Relaxed structures: Hg6TeS3Se2

Biaxial strain was applied to a sheet of Hg6TeS3Se2 in its plane. Positive strain is tensile. Only the atoms relaxed in the strained cells.

A sheet of Hg6TeS3Se2, relaxed in r2SCAN (VASP):
12
Lattice="8.6074 -0.4945 0 -0.806 4.1646 0 0 0 18.4119" pbc="T T F"
Te 1.685 0.326 5.541
Hg 8.186 1.584 5.952
Se 5.686 1.101 6.154
Hg 4.716 3.073 7.557
Hg 2.298 0.445 8.203
S 2.911 2.724 9.277
S 7.437 3.599 9.43
Hg 6.753 1.307 10.356
Hg 0.933 0.18 11.654
Hg 3.493 2.836 12.074
Se 5.369 1.039 12.47
S 1.118 2.377 12.791

A sheet of Hg6TeS3Se2, relaxed in PBEsol (VASP):
12
Lattice="8.3939 -0.5251 0 -0.802 4.1439 0 0 0 18.4119" pbc="T T F"
Te 1.744 0.338 5.568
Hg -0.357 2.081 5.938
Se 5.55 1.074 6.187
Hg 4.655 3.05 7.613
Hg 2.204 0.427 8.256
S 2.82 2.695 9.295
S 7.221 3.547 9.386
Hg 6.577 1.273 10.339
Hg 0.846 0.164 11.659
Hg 3.362 2.8 11.985
Se 5.209 1.008 12.449
S 1.014 2.346 12.783

A sheet of Hg6TeS3Se2, +0.8% biaxial strain in its plane, relaxed in r2SCAN (VASP):
12
Lattice="8.6766 -0.4985 0 -0.8125 4.1981 0 0 0 18.4119" pbc="T T F"
Te 1.651 0.319 5.548
Hg 8.242 1.595 5.976
Se 5.739 1.111 6.203
Hg 4.741 3.095 7.569
Hg 2.295 0.444 8.206
S 2.904 2.74 9.251
S 7.524 3.634 9.46
Hg 6.841 1.324 10.345
Hg 0.971 0.188 11.68
Hg 3.532 2.861 12.018
Se 5.39 1.043 12.416
S 1.162 2.402 12.785

A sheet of Hg6TeS3Se2, +0.8% biaxial strain in its plane, relaxed in PBEsol (VASP):
12
Lattice="8.462 -0.5289 0 -0.8083 4.1767 0 0 0 18.4119" pbc="T T F"
Te 1.708 0.33 5.58
Hg -0.374 2.094 5.963
Se 5.598 1.083 6.224
Hg 4.675 3.071 7.613
Hg 2.205 0.427 8.264
S 2.822 2.713 9.273
S 7.298 3.579 9.413
Hg 6.658 1.289 10.332
Hg 0.888 0.172 11.673
Hg 3.406 2.826 11.944
Se 5.236 1.013 12.409
S 1.058 2.371 12.77

A sheet of Hg6TeS3Se2, +1.6% biaxial strain in its plane, relaxed in r2SCAN (VASP):
12
Lattice="8.7455 -0.5024 0 -0.8189 4.2314 0 0 0 18.4119" pbc="T T F"
Te 1.614 0.312 5.553
Hg 8.294 1.605 5.994
Se 5.788 1.12 6.246
Hg 4.757 3.116 7.57
Hg 2.288 0.443 8.207
S 2.897 2.756 9.223
S 7.618 3.669 9.498
Hg 6.931 1.341 10.336
Hg 1.013 0.196 11.715
Hg 3.572 2.886 11.967
Se 5.415 1.048 12.362
S 1.21 2.429 12.788

A sheet of Hg6TeS3Se2, +1.6% biaxial strain in its plane, relaxed in PBEsol (VASP):
12
Lattice="8.5292 -0.5331 0 -0.8147 4.2099 0 0 0 18.4119" pbc="T T F"
Te 1.675 0.324 5.582
Hg -0.383 2.11 5.984
Se 5.654 1.094 6.274
Hg 4.698 3.093 7.623
Hg 2.203 0.426 8.264
S 2.816 2.729 9.245
S 7.385 3.613 9.448
Hg 6.737 1.304 10.316
Hg 0.926 0.179 11.702
Hg 3.439 2.849 11.899
Se 5.255 1.017 12.353
S 1.1 2.397 12.769

A sheet of Hg6TeS3Se2, +2.4% biaxial strain in its plane, relaxed in r2SCAN (VASP):
12
Lattice="8.8143 -0.5064 0 -0.8254 4.2647 0 0 0 18.4119" pbc="T T F"
Te 1.576 0.305 5.553
Hg 8.35 1.616 6.015
Se 5.843 1.131 6.311
Hg 4.772 3.136 7.587
Hg 2.268 0.439 8.208
S 2.878 2.769 9.193
S 7.719 3.706 9.537
Hg 7.022 1.359 10.316
Hg 1.061 0.205 11.754
Hg 3.611 2.911 11.901
Se 5.439 1.053 12.291
S 1.264 2.457 12.793

A sheet of Hg6TeS3Se2, +2.4% biaxial strain in its plane, relaxed in PBEsol (VASP):
12
Lattice="8.5963 -0.5373 0 -0.8212 4.243 0 0 0 18.4119" pbc="T T F"
Te 1.638 0.317 5.582
Hg -0.397 2.124 6.001
Se 5.707 1.105 6.324
Hg 4.709 3.112 7.627
Hg 2.19 0.424 8.264
S 2.805 2.744 9.214
S 7.481 3.649 9.492
Hg 6.82 1.32 10.3
Hg 0.972 0.188 11.739
Hg 3.476 2.874 11.847
Se 5.278 1.022 12.294
S 1.152 2.424 12.776
